Computed properties of PbTiSb2 (R3m)

The starting structure is that of InAs (F-43m), with As replaced by Sb and In replaced by equal parts of Pb and Ti in one ordered arrangement.

How was it computed?
We optimised the atoms and lattice with plane-wave PBE in VASP, keeping the symmetry.

Computing times, on virtual CPUs of a shared server
Method | k-points | One run
PBE (VASP) | 7×7×7 | 3.4 min on 1 CPU
r2SCAN (VASP) | 7×7×7 | 11 min on 1 CPU
One run is the wall time to compute the 4-atom cell from scratch, at fixed geometry with those k-points, plus any analysis of its bands, orbitals and charges, which differs between methods.

Where are the atoms?
The crystal is trigonal (R3m). Its primitive cell in POSCAR format:
PbTiSb2
1.0
0 4.012 2.3163
0 -4.012 2.3163
7.887 1.3373 -2.3163
Ti Sb Pb
1 2 1
Direct
0.8733 0.7467 0.62
0.9838 0.9677 0.9515
0.515 0.03 0.545
0.3778 0.7556 0.1335

Ti has 4 Sb at 2.61 to 2.74 Å.

What is known of its stability?
At 0 K, PBE in the program Quantum ESPRESSO finds no imaginary vibration at the zone centre. In PBE it is unstable against its elements.

What does the calculation predict?
Formation energy (eV/atom): PBE gives 0.132
Volume per atom (Å³): PBE gives 36.65
Highest TO phonon at Γ (cm⁻¹): PBE gives 254

It has no band gap in PBE. The machine-learned potential PET-OMAD-S has no result, as it relaxes the parent to another structure.